Relaxed structures from a DFT study of interstitial N in GeO2 (P42/mnm)

They can include metastable forms and reference structures, such as a clean host or a free molecule. Learned potentials proposed many of the starting structures, and made any amorphous part.

A periodic cell (Ge78NO156, atomic moments summing to 0.8 μB), relaxed in r2SCAN:
235
Lattice="0 13.235 2.8701 -13.235 0 2.8701 8.8233 4.4117 11.4803" pbc="T T T"
O -0.865 0.848 1.427
O -5.282 0.859 1.432
Ge -2.205 2.198 1.435
O -0.805 5.167 1.445
O -7.485 1.345 2.86
O -3.071 1.342 2.867
O 1.344 1.337 2.862
O -1.341 3.041 2.88
O -5.768 3.061 2.864
Ge -4.411 4.386 2.887
Ge 0.039 4.358 2.892
O 1.343 5.75 2.87
O -1.257 7.388 2.916
O -5.818 7.49 2.897
Ge -4.473 8.825 2.947
Ge -0.009 8.815 2.867
O -2.969 5.589 2.961
O -9.686 0.85 4.284
Ge -11.027 2.189 4.294
Ge -6.625 2.203 4.295
Ge -2.215 2.194 4.311
Ge 2.208 2.195 4.292
O -12.353 3.523 4.299
O -3.59 3.499 4.331
O 0.87 3.536 4.321
O -7.97 3.553 4.296
O -0.834 5.246 4.319
O -9.687 5.268 4.299
O -5.269 5.269 4.308
Ge -11.033 6.614 4.304
Ge -6.642 6.604 4.313
Ge -2.199 6.595 4.335
Ge 2.194 6.624 4.306
O -7.985 7.962 4.309
O 0.873 7.986 4.314
O -9.694 9.682 4.3
O -5.29 9.69 4.344
O -0.882 9.666 4.296
Ge -6.635 11.038 4.307
Ge -2.223 11.022 4.287
O -3.565 12.375 4.297
O 0.847 12.371 4.296
O -3.562 7.947 4.365
O -10.173 3.056 5.729
O -5.775 3.067 5.734
O -1.351 3.056 5.744
O 3.038 3.092 5.722
Ge -8.833 4.408 5.731
Ge -4.418 4.406 5.747
Ge -0.012 4.417 5.745
O -7.487 5.757 5.743
O 1.34 5.764 5.744
O -10.181 7.475 5.739
O -5.774 7.476 5.744
O 3.059 7.478 5.741
Ge -8.838 8.825 5.738
Ge -0.008 8.826 5.74
O -11.91 10.174 5.732
O -7.489 10.174 5.738
O -3.075 10.171 5.738
O 1.333 10.176 5.734
O -10.18 11.882 5.729
O -5.769 11.889 5.738
O -1.357 11.881 5.726
Ge -8.83 13.227 5.724
Ge -4.418 13.233 5.736
Ge -0.009 13.227 5.733
O -3.059 5.742 5.763
O -1.341 7.466 5.756
Ge -4.411 8.812 5.771
O 5.277 3.631 7.129
Ge -6.632 2.212 7.156
O -7.977 3.566 7.165
O -3.559 3.552 7.179
O 0.835 3.572 7.18
O -9.694 5.282 7.16
O -5.273 5.276 7.176
O -0.869 5.273 7.183
O 3.53 5.285 7.173
Ge -6.624 6.625 7.176
Ge -2.209 6.619 7.188
Ge 2.196 6.628 7.178
O -7.975 7.971 7.171
O -3.555 7.962 7.197
O 0.854 7.975 7.178
O -9.694 9.683 7.171
O -5.273 9.68 7.183
O -0.866 9.685 7.174
O 3.547 9.686 7.172
Ge -11.042 11.027 7.165
Ge -6.622 11.024 7.173
Ge -2.212 11.033 7.168
Ge 2.195 11.029 7.166
O -7.969 12.371 7.155
O -3.56 12.376 7.171
O 0.848 12.375 7.17
O -5.278 14.091 7.171
O -0.873 14.08 7.169
Ge 4.427 13.225 8.534
O -5.752 3.073 8.586
O -1.353 3.062 8.612
O 3.065 3.057 8.596
Ge -8.842 4.441 8.593
Ge -4.41 4.422 8.609
Ge -0.021 4.428 8.618
Ge 4.407 4.423 8.596
O -7.489 5.783 8.6
O -3.065 5.763 8.618
O 1.332 5.768 8.612
O 5.75 5.77 8.607
O -5.763 7.483 8.611
O -1.348 7.481 8.617
O 3.056 7.489 8.611
Ge -8.832 8.825 8.608
Ge -4.415 8.826 8.62
Ge -0.002 8.833 8.611
Ge 4.41 8.832 8.611
O -7.48 10.167 8.606
O -3.069 10.173 8.609
O 1.346 10.176 8.611
O -10.181 11.887 8.596
O -5.761 11.881 8.605
O -1.353 11.889 8.607
O 3.053 11.892 8.587
Ge -8.828 13.227 8.576
Ge -4.42 13.232 8.609
Ge -0.009 13.235 8.605
O -7.488 14.582 8.591
O -3.067 14.569 8.618
O 1.312 14.605 8.591
O 3.465 14.145 9.906
O -3.555 3.558 10.04
O 0.849 3.558 10.039
O -5.275 5.276 10.04
O -0.87 5.275 10.049
O 3.537 5.276 10.038
Ge -6.625 6.623 10.042
Ge -2.211 6.628 10.049
Ge 2.2 6.626 10.042
Ge 6.612 6.62 10.044
O -7.97 7.974 10.046
O 0.857 7.975 10.046
O 5.262 7.966 10.047
O -5.275 9.682 10.047
O -0.86 9.689 10.046
Ge -6.618 11.021 10.044
Ge -2.215 11.034 10.043
Ge 2.214 11.041 10.04
O -7.96 12.37 9.995
O -3.565 12.377 10.047
O 0.862 12.384 10.04
O 5.234 12.422 9.963
O -9.686 14.088 10.008
O -5.284 14.093 10.039
O -0.865 14.093 10.046
Ge -2.216 15.439 10.048
Ge 2.15 15.494 10.02
O -3.558 7.969 10.051
O 3.557 9.695 10.05
Ge 4.244 13.432 11.333
O -7.495 14.612 11.448
O 5.62 14.829 11.381
Ge -4.413 4.416 11.476
Ge -0.01 4.412 11.473
Ge 4.401 4.424 11.476
O -3.064 5.757 11.476
O 1.34 5.761 11.474
O 5.751 5.766 11.48
O -5.762 7.472 11.476
O -1.344 7.475 11.478
O 3.057 7.484 11.482
O 7.483 7.464 11.478
Ge -4.422 8.824 11.481
Ge -0.001 8.831 11.478
Ge 4.411 8.826 11.486
O -7.479 10.178 11.485
O -3.069 10.17 11.478
O 1.36 10.181 11.479
O 5.769 10.156 11.491
O -5.763 11.88 11.481
O -1.35 11.887 11.476
O 3.081 11.92 11.479
Ge -4.431 13.238 11.482
Ge -0.008 13.234 11.476
O -3.082 14.585 11.482
O 1.349 14.584 11.469
O 5.64 12.79 12.222
O -5.275 5.272 12.911
O -0.861 5.264 12.906
Ge -2.2 6.607 12.909
Ge 2.196 6.618 12.908
O -3.541 7.949 12.898
O 0.855 7.969 12.908
O 5.268 7.954 12.917
O -5.278 9.65 12.911
O -0.862 9.685 12.909
O 3.573 9.703 12.934
Ge -2.215 11.032 12.911
Ge 2.201 11.037 12.917
Ge -6.635 11.054 12.936
O -3.547 12.391 12.904
O 0.855 12.382 12.911
O -5.32 14.07 12.925
O -0.864 14.094 12.912
O 3.53 14.083 12.921
O 7.915 14.066 12.899
Ge -2.219 15.438 12.915
Ge -6.619 15.495 12.879
Ge 2.188 15.452 12.912
Ge 6.584 15.455 12.881
O 5.263 16.824 12.918
Ge 6.733 10.839 12.976
N 5.351 12.098 13.279
O -3.065 5.748 14.34
O -1.345 7.467 14.341
Ge -4.381 8.785 14.325
Ge -0.007 8.821 14.343
O -3.064 10.161 14.346
O 1.337 10.164 14.344
O -1.355 11.885 14.346
Ge -4.43 13.21 14.349
Ge -0.011 13.233 14.349
O -3.086 14.58 14.345
O 1.34 14.585 14.35
O 5.725 14.577 14.329
O -5.742 16.311 14.339
O -1.355 16.296 14.346
O 3.056 16.296 14.346
O 7.461 16.286 14.331
Ge 8.812 17.638 14.341
O -5.628 11.733 14.368
O -3.54 12.388 15.789
Ge -2.223 15.436 15.776
O -3.556 16.791 15.78
O 0.85 16.788 15.773

A periodic cell (Ge32NO64, charge -1), relaxed in r2SCAN:
97
Lattice="0 8.8233 -5.7402 8.8233 0 -5.7402 -8.8233 0 -5.7402" pbc="T T T"
O 0.829 8.001 -15.799
O 1.182 6.075 -14.454
O -1.36 7.459 -14.341
O 3.09 7.485 -14.338
Ge -0.008 8.808 -14.336
Ge 4.42 8.817 -14.324
O -0.9 5.24 -12.886
Ge -2.211 6.595 -12.894
Ge 2.15 6.581 -12.936
O -3.547 7.945 -12.903
O 0.848 7.986 -12.881
O 5.268 7.96 -12.897
N 0.765 3.186 -12.635
Ge -0.022 0.005 -11.461
Ge -4.436 4.406 -11.453
Ge 4.391 4.395 -11.46
O 1.318 5.747 -11.462
O -3.097 5.755 -11.453
O 5.722 5.764 -11.471
O -5.742 7.465 -11.482
O -1.358 7.46 -11.46
O 3.045 7.45 -11.485
O 7.448 7.48 -11.476
Ge -0.013 8.822 -11.464
Ge 4.38 8.805 -11.47
O -1.444 3.066 -11.411
Ge -0.006 4.333 -11.428
Ge -4.386 8.801 -11.45
Ge 2.182 6.604 -10.05
Ge -6.616 6.68 -10.058
O -0.892 0.86 -10.019
Ge -2.257 2.182 -10.016
Ge 2.21 2.182 -10.004
O -3.583 3.551 -10.02
O 5.282 3.563 -10.019
O -5.332 5.243 -10.011
O -0.866 5.245 -10.024
O 3.535 5.255 -10.025
Ge -2.208 6.591 -10.025
Ge 6.579 6.634 -10.043
O 0.832 7.943 -10.036
O -3.535 7.952 -10.021
O 5.249 7.953 -10.03
O 0.855 3.509 -9.945
Ge 8.733 4.526 -8.687
O -3.097 1.331 -8.581
O 1.352 1.32 -8.57
O 5.77 1.35 -8.581
O -5.664 2.916 -8.58
O 3.075 3.042 -8.573
O -1.383 3.053 -8.585
O 7.473 3.086 -8.6
Ge -4.453 4.376 -8.585
Ge -0.016 4.39 -8.587
Ge 4.402 4.4 -8.588
O -3.081 5.74 -8.598
O 1.33 5.751 -8.601
O 5.745 5.752 -8.599
O -1.356 7.462 -8.593
O 3.051 7.457 -8.605
Ge -0.006 8.815 -8.596
Ge 4.392 8.804 -8.598
O -7.489 4.204 -7.725
O -0.883 0.848 -7.161
O 3.548 0.853 -7.156
Ge -2.222 2.198 -7.153
O 0.856 3.539 -7.168
O 5.259 3.554 -7.151
O -5.268 5.283 -7.169
O -0.875 5.26 -7.168
O 3.537 5.262 -7.158
Ge -2.23 6.605 -7.165
Ge 2.185 6.609 -7.175
O 0.84 7.953 -7.164
O -5.26 0.798 -7.14
Ge -6.604 2.085 -7.104
Ge 2.2 2.186 -7.145
Ge 6.623 2.217 -7.144
O -3.555 3.555 -7.148
Ge 0.006 4.401 -5.76
O -3.068 1.339 -5.715
O 1.335 1.342 -5.714
O 5.73 1.323 -5.725
O -5.699 3.007 -5.681
O -1.358 3.055 -5.733
O 3.056 3.05 -5.717
O 1.332 5.774 -5.745
O -7.389 1.188 -5.633
O 0.825 3.557 -4.35
O -0.928 5.279 -4.371
O -5.235 0.845 -4.27
O 3.531 0.823 -4.3
O -0.872 0.853 -4.286
Ge -2.206 2.213 -4.283
Ge 2.183 2.211 -4.268
O 1.369 1.276 -2.877
O -0.867 0.856 -1.414

A periodic cell (Ge32NO64, atomic moments summing to 0.8 μB), relaxed in r2SCAN:
97
Lattice="0 8.8233 -5.7402 8.8233 0 -5.7402 -8.8233 0 -5.7402" pbc="T T T"
O 0.854 7.95 -15.825
O -1.337 7.491 -14.361
O 3.013 7.53 -14.382
Ge 0.055 8.795 -14.395
O 0.834 3.547 -12.928
O -0.85 5.281 -12.923
Ge -2.198 6.607 -12.925
Ge 2.166 6.657 -12.929
O -3.573 7.908 -12.933
O 0.854 7.94 -12.922
O 5.248 7.972 -12.926
O -1.366 3.08 -11.484
O 2.992 3.166 -11.478
Ge -0.004 4.412 -11.482
O -3.042 5.746 -11.487
O 1.338 5.758 -11.47
O 5.756 5.837 -11.471
O -5.781 7.486 -11.496
O -1.334 7.484 -11.487
O 3.024 7.515 -11.472
O 7.479 7.52 -11.488
Ge -4.393 8.788 -11.485
Ge 0.042 8.804 -11.455
Ge 4.317 4.594 -11.426
O -0.79 0.895 -10.06
Ge -2.213 2.199 -10.057
Ge 2.217 2.225 -10.058
O -3.58 3.549 -10.051
O 5.23 3.55 -10.074
O -5.283 5.316 -10.106
Ge -6.639 6.628 -10.071
Ge -2.196 6.641 -10.054
Ge 6.628 6.645 -10.051
O 5.223 7.92 -10.063
O 0.817 3.531 -10.034
O -0.871 5.271 -10.042
O 3.535 5.334 -9.984
Ge 2.173 6.637 -10.036
O -3.611 7.897 -10.033
O 0.853 7.954 -10.028
O -2.916 1.142 -8.691
Ge -4.464 4.548 -8.682
O 1.397 1.32 -8.632
O -5.773 3.124 -8.615
O -1.42 3.056 -8.577
O 3.052 3.089 -8.614
O 7.449 3.082 -8.631
Ge -0.031 4.405 -8.61
Ge 4.435 4.398 -8.606
O 1.331 5.748 -8.604
O 5.785 5.742 -8.623
O -7.496 5.765 -8.642
O -3.058 5.814 -8.63
O -1.345 7.516 -8.619
O 3.033 7.493 -8.611
Ge 4.412 8.8 -8.622
O -5.276 0.823 -7.177
O -0.7 0.828 -7.195
O 3.568 0.881 -7.184
Ge -2.065 1.949 -7.189
Ge -6.604 2.23 -7.179
Ge 2.21 2.206 -7.184
Ge 6.625 2.203 -7.187
O 0.821 3.521 -7.186
O 5.27 3.533 -7.183
O -0.879 5.281 -7.18
O 3.572 5.279 -7.187
O -5.332 5.409 -7.202
Ge 2.2 6.611 -7.183
Ge -2.202 6.662 -7.182
O 0.851 7.968 -7.182
N -3.657 3.858 -7.147
O -3.76 2.587 -6.972
Ge -8.81 0.027 -5.761
O -7.443 1.349 -5.753
O 5.776 1.331 -5.753
O -1.395 3.04 -5.785
O 3.051 3.088 -5.753
Ge -0.027 4.398 -5.755
Ge 4.426 4.406 -5.763
O 1.337 5.742 -5.761
Ge 4.404 0.005 -5.745
O -2.826 1.032 -5.664
O 1.389 1.326 -5.739
O -5.216 0.911 -4.342
O -0.772 0.904 -4.295
O 3.587 0.896 -4.299
Ge -2.221 2.193 -4.326
Ge 2.219 2.222 -4.306
O 0.835 3.538 -4.323
O -0.871 5.269 -4.329
Ge -4.422 0.007 -2.886
Ge 0.017 0.027 -2.864
O -3.047 1.329 -2.878
O 1.387 1.351 -2.868
Ge -0.011 4.412 -2.886
O -0.834 0.896 -1.444

A periodic cell (Ge32NO64, atomic moments summing to 0.8 μB), relaxed in r2SCAN:
97
Lattice="0 8.8233 -5.7402 8.8233 0 -5.7402 -8.8233 0 -5.7402" pbc="T T T"
O 0.889 7.993 -15.771
Ge 0.005 4.442 -14.353
O 1.349 5.787 -14.348
O -1.336 7.478 -14.341
O 0.822 3.664 -12.878
O -0.873 5.288 -12.903
Ge -2.187 6.622 -12.892
Ge 2.219 6.627 -12.915
O -3.518 7.99 -12.887
O 0.876 7.978 -12.9
O 5.296 7.978 -12.919
Ge 0.015 0.014 -11.46
O -1.34 3.073 -11.451
Ge -4.4 4.409 -11.458
Ge 4.43 4.417 -11.458
O -3.063 5.78 -11.457
O 1.325 5.783 -11.473
O -5.714 7.489 -11.484
O -1.321 7.477 -11.453
O 3.088 7.454 -11.489
O 1.249 1.445 -11.411
O 2.976 3.22 -11.379
Ge -0.041 4.457 -11.43
O 5.375 7.929 -10.164
Ge 2.212 6.581 -10.05
Ge 6.68 6.58 -10.053
O -0.886 0.837 -10.018
Ge -2.208 2.198 -10.02
Ge 2.2 2.236 -9.996
O -3.543 3.555 -10.018
O 0.835 3.584 -10.006
O 5.3 3.556 -10.023
O -5.258 5.278 -10.029
O -0.882 5.281 -10.005
O 3.582 5.256 -10.045
Ge -6.592 6.637 -10.047
Ge -2.191 6.627 -10.019
O -3.521 7.975 -9.999
O 0.923 8.006 -10.01
O 3.213 7.244 -8.68
Ge 4.59 8.635 -8.735
Ge 0.011 0.01 -8.591
Ge 4.421 0.024 -8.587
O -3.083 1.325 -8.586
O 1.337 1.373 -8.575
O 5.781 1.365 -8.588
O -5.759 3.08 -8.578
O -1.35 3.057 -8.585
O 3.071 3.081 -8.571
O 7.508 3.078 -8.582
Ge -4.405 4.415 -8.589
Ge -0.001 4.417 -8.579
Ge 4.425 4.422 -8.596
O -3.056 5.765 -8.588
O 1.327 5.766 -8.595
O 5.765 5.787 -8.603
O -5.736 7.481 -8.604
O -1.311 7.477 -8.591
O -5.636 0.451 -7.858
O -0.853 0.852 -7.151
O 3.548 0.87 -7.18
Ge -2.188 2.201 -7.15
Ge 6.632 2.218 -7.153
O 0.879 3.561 -7.156
O 5.298 3.571 -7.158
O -5.264 5.27 -7.163
O -0.852 5.259 -7.153
Ge -2.179 6.621 -7.168
Ge 2.244 6.618 -7.191
O 0.926 8.014 -7.169
Ge 2.213 2.221 -7.139
Ge -6.725 2.393 -7.09
O -3.561 3.529 -7.148
O 3.56 5.246 -7.144
N -5.349 1.138 -6.799
Ge 4.407 0.012 -5.785
Ge -4.345 0.015 -5.655
Ge 0.024 0.005 -5.713
O -3.002 1.348 -5.693
O 1.35 1.364 -5.711
O 5.765 1.363 -5.734
O -1.316 3.071 -5.723
O 3.086 3.056 -5.705
Ge 0.042 4.411 -5.729
O -3.031 5.745 -5.743
O 1.362 5.792 -5.74
O -1.283 7.448 -5.744
O 3.594 0.813 -4.363
O -0.852 0.85 -4.285
Ge -2.166 2.226 -4.275
Ge 2.239 2.178 -4.26
O 0.899 3.592 -4.291
O -0.839 5.266 -4.303
O -5.261 0.884 -4.24
Ge 0.03 0.033 -2.847
O 1.221 1.515 -2.829
O -0.867 0.848 -1.408

A periodic cell (Ge32NO64, charge +1), relaxed in HSE06:
97
Lattice="0 8.8233 -5.7402 8.8233 0 -5.7402 -8.8233 0 -5.7402" pbc="T T T"
O 0.857 7.984 -15.771
O 1.331 5.773 -14.335
O -1.374 7.48 -14.345
O 3.051 7.473 -14.334
O 0.755 3.662 -12.877
O -0.884 5.296 -12.9
Ge -2.189 6.601 -12.891
Ge 2.192 6.626 -12.9
O -3.558 7.973 -12.888
O 0.84 7.975 -12.898
O 5.261 7.975 -12.915
Ge -0.015 0.002 -11.461
O -1.367 3.089 -11.455
Ge -4.419 4.411 -11.454
Ge 4.411 4.426 -11.461
O -3.068 5.775 -11.451
O 1.322 5.779 -11.456
O -5.742 7.493 -11.468
O -1.362 7.479 -11.451
O 3.056 7.464 -11.486
O 1.251 1.435 -11.413
O 2.977 3.162 -11.413
Ge -0.063 4.475 -11.421
Ge -4.329 8.751 -11.346
O 5.354 7.883 -10.187
Ge 6.677 6.558 -10.062
O -0.878 0.842 -10.027
Ge -2.212 2.205 -10.038
Ge 2.185 2.228 -9.99
O -3.583 3.542 -10.013
O 0.821 3.59 -10.008
O 5.254 3.555 -10.03
O -5.268 5.279 -10.025
O -0.876 5.286 -9.998
O 3.57 5.285 -10.029
Ge -6.624 6.624 -10.027
Ge -2.194 6.605 -10.01
Ge 2.205 6.62 -10.04
O -3.532 7.946 -9.968
O 0.871 7.997 -10.013
Ge 4.666 8.575 -8.762
Ge -0.007 0.007 -8.593
Ge 4.394 0.02 -8.572
O -3.035 1.287 -8.619
O 1.334 1.367 -8.579
O 5.764 1.363 -8.592
O -5.831 3.11 -8.557
O -1.372 3.059 -8.591
O 3.046 3.079 -8.578
O 7.465 3.082 -8.593
Ge -4.426 4.417 -8.585
Ge -0.001 4.413 -8.575
Ge 4.405 4.419 -8.593
Ge 8.79 4.447 -8.62
O -3.056 5.749 -8.583
O 1.35 5.781 -8.592
O 5.756 5.786 -8.605
O 3.128 7.429 -8.627
O -1.337 7.467 -8.583
O -5.327 0.837 -7.917
O -0.861 0.854 -7.152
O 3.539 0.873 -7.181
Ge -2.195 2.197 -7.163
Ge 6.61 2.221 -7.158
O -3.601 3.505 -7.158
O 0.857 3.554 -7.154
O 5.261 3.572 -7.157
O -5.272 5.272 -7.155
O -0.843 5.254 -7.155
O 3.558 5.271 -7.151
Ge -2.197 6.609 -7.168
Ge 2.216 6.607 -7.166
O 0.909 8.016 -7.161
Ge 2.195 2.217 -7.142
Ge -6.838 2.429 -7.095
N -5.458 1.045 -6.755
Ge 4.389 0.022 -5.796
Ge 0.001 0.007 -5.714
O -3.075 1.334 -5.724
O 1.349 1.359 -5.708
O 5.77 1.357 -5.744
O -1.364 3.057 -5.726
O 3.053 3.062 -5.708
Ge 0.021 4.393 -5.731
O -3.03 5.725 -5.749
O 1.356 5.779 -5.727
O -1.311 7.441 -5.75
O 3.614 0.801 -4.377
O -0.869 0.855 -4.285
Ge -2.208 2.215 -4.284
Ge 2.231 2.18 -4.266
O 0.847 3.571 -4.287
O -0.85 5.263 -4.308
O -5.26 0.851 -4.245
Ge -0.006 0.016 -2.845
O 1.282 1.435 -2.819
O -0.863 0.859 -1.413

A periodic cell (Ge32NO64, net moment 1 μB), relaxed in HSE06:
97
Lattice="0 8.8233 -5.7402 8.8233 0 -5.7402 -8.8233 0 -5.7402" pbc="T T T"
Ge -0.015 8.819 -17.196
O 0.823 7.986 -15.783
O 1.228 5.983 -14.427
O -1.362 7.449 -14.343
O 3.081 7.473 -14.336
Ge -0.016 8.816 -14.335
Ge 4.413 8.816 -14.318
O -0.886 5.242 -12.894
Ge -2.227 6.615 -12.893
Ge 2.169 6.622 -12.93
O -3.546 7.947 -12.9
O 0.843 7.989 -12.886
O 5.257 7.978 -12.894
N 0.932 3.278 -12.544
Ge -4.435 4.406 -11.452
Ge 4.396 4.393 -11.462
O 1.31 5.746 -11.483
O -3.081 5.758 -11.454
O 5.71 5.782 -11.483
O 3.044 7.443 -11.479
O -5.746 7.457 -11.469
O -1.357 7.451 -11.457
O 7.439 7.484 -11.482
O -1.413 3.062 -11.433
Ge -0.07 4.396 -11.391
Ge -4.372 8.781 -11.431
Ge -6.625 6.658 -10.052
Ge 6.555 6.654 -10.053
O -0.882 0.854 -10.023
Ge -2.245 2.186 -10.017
Ge 2.214 2.174 -9.991
O 0.84 3.532 -9.974
O -3.569 3.56 -10.024
O 5.285 3.571 -10.017
O -5.316 5.236 -10.014
O 3.533 5.24 -10.033
O -0.883 5.254 -10.002
Ge -2.222 6.609 -10.018
Ge 2.181 6.598 -10.049
O -3.535 7.955 -10.011
O 0.841 7.959 -10.03
O 5.249 7.965 -10.039
Ge 8.642 4.598 -8.736
O -3.089 1.333 -8.584
O 1.348 1.332 -8.57
O 5.773 1.357 -8.583
O -5.657 2.913 -8.576
O -1.378 3.043 -8.587
O 3.068 3.037 -8.574
O 7.479 3.088 -8.592
Ge -4.442 4.379 -8.588
Ge -0.007 4.385 -8.585
Ge 4.401 4.401 -8.591
O -3.088 5.759 -8.59
O 1.333 5.758 -8.605
O 5.75 5.761 -8.601
O 3.056 7.447 -8.604
O -1.361 7.466 -8.588
Ge -0.005 8.818 -8.59
Ge 4.407 8.791 -8.611
O -7.633 3.957 -7.855
O -0.879 0.84 -7.156
O 3.542 0.848 -7.152
Ge -2.221 2.194 -7.152
O 0.857 3.544 -7.178
O 5.257 3.559 -7.152
O -5.326 5.225 -7.172
O -0.872 5.251 -7.176
O 3.543 5.254 -7.159
Ge -2.232 6.613 -7.168
Ge 2.192 6.607 -7.172
O 0.847 7.969 -7.165
O -5.234 0.76 -7.138
Ge -6.51 2.016 -7.089
Ge 2.2 2.188 -7.14
Ge 6.599 2.211 -7.147
O -3.558 3.56 -7.149
Ge 0.007 4.398 -5.786
O 1.33 5.785 -5.752
Ge -0.011 0.001 -5.718
Ge 4.374 0 -5.728
O -3.067 1.337 -5.713
O 5.736 1.34 -5.721
O 1.335 1.355 -5.707
O -5.677 2.969 -5.667
O -1.365 3.049 -5.736
O 3.054 3.046 -5.713
O -7.386 1.202 -5.635
O 0.807 3.602 -4.376
O -0.949 5.309 -4.407
O -5.235 0.824 -4.262
O 3.53 0.815 -4.292
O -0.862 0.854 -4.279
Ge -2.205 2.213 -4.285
Ge 2.172 2.231 -4.262
O 1.354 1.331 -2.84
O -0.844 0.878 -1.407

A periodic cell (Ge32NO64, charge -1), relaxed in HSE06:
97
Lattice="0 8.8233 -5.7402 8.8233 0 -5.7402 -8.8233 0 -5.7402" pbc="T T T"
O 0.827 7.987 -15.8
O -1.307 7.403 -14.325
Ge -4.358 8.816 -14.347
O 0.929 3.601 -12.917
O -0.832 5.241 -12.906
Ge -2.166 6.597 -12.903
Ge 2.228 6.623 -12.921
O -3.499 7.948 -12.91
O 0.881 7.981 -12.92
O 5.29 7.955 -12.921
O 0.399 1.532 -11.487
O -1.41 3.086 -11.481
Ge -4.403 4.41 -11.48
Ge 0.033 4.373 -11.481
O -3.034 5.751 -11.481
O 1.378 5.782 -11.481
O -1.304 7.449 -11.481
O -5.734 7.481 -11.481
O 3.088 7.478 -11.481
Ge 8.634 8.724 -11.481
Ge -4.359 8.821 -11.481
Ge 0.017 8.816 -11.481
O -0.832 5.241 -10.055
O -5.259 5.275 -10.055
Ge -2.166 6.597 -10.059
Ge -6.614 6.654 -10.051
O -3.499 7.949 -10.051
Ge -2.203 2.185 -10.037
Ge 2.361 2.257 -10.038
O -3.546 3.565 -10.047
O 0.928 3.599 -10.045
O 5.343 3.609 -10.024
O 3.601 5.31 -10.02
Ge 2.228 6.623 -10.04
Ge 6.626 6.587 -10.007
O 0.881 7.982 -10.041
O 5.29 7.955 -10.04
O -1.099 0.678 -9.928
Ge 0.006 0.02 -8.614
O -3.086 1.402 -8.592
O 1.369 1.37 -8.618
O 5.736 1.402 -8.63
O -1.299 3.039 -8.625
O -5.711 3.071 -8.633
O 3.112 3.071 -8.589
Ge -8.787 4.405 -8.599
Ge -4.384 4.429 -8.623
Ge 0.036 4.405 -8.622
Ge 4.439 4.43 -8.6
O -7.458 5.785 -8.62
O -3.046 5.756 -8.633
O 1.365 5.785 -8.601
O 5.777 5.756 -8.588
O -1.307 7.403 -8.636
O -5.75 7.493 -8.625
O 3.074 7.493 -8.596
Ge -4.358 8.817 -8.615
O -0.847 0.846 -7.164
O 3.573 0.841 -7.18
O -5.13 0.862 -7.201
Ge -2.183 2.221 -7.18
Ge 2.215 2.185 -7.178
Ge 6.62 2.185 -7.184
Ge -6.461 2.258 -7.182
O -3.481 3.609 -7.198
O 0.892 3.568 -7.175
O 5.277 3.565 -7.174
O -0.842 5.244 -7.182
O -5.222 5.31 -7.202
O 3.564 5.274 -7.166
Ge -2.197 6.587 -7.214
Ge 2.209 6.653 -7.17
O 0.827 7.987 -7.162
Ge 4.421 0.001 -5.74
N -7.061 1.347 -5.741
O 1.361 1.349 -5.74
O -3.02 1.371 -5.741
O 5.738 1.355 -5.74
O 3.075 3.042 -5.741
O -1.31 3.061 -5.741
O -5.577 3.186 -5.741
Ge 0.026 4.41 -5.741
Ge -4.341 4.464 -5.74
O -3.043 5.772 -5.741
O 1.353 5.788 -5.74
O -1.373 7.38 -5.74
O -0.847 0.846 -4.318
O 3.572 0.841 -4.301
O -5.13 0.862 -4.28
Ge -2.183 2.221 -4.302
Ge 2.215 2.185 -4.303
O 0.892 3.568 -4.306
O -0.841 5.243 -4.3
Ge 0.007 0.021 -2.867
O 1.369 1.371 -2.863
O -1.299 3.038 -2.856
O -1.103 0.677 -1.555
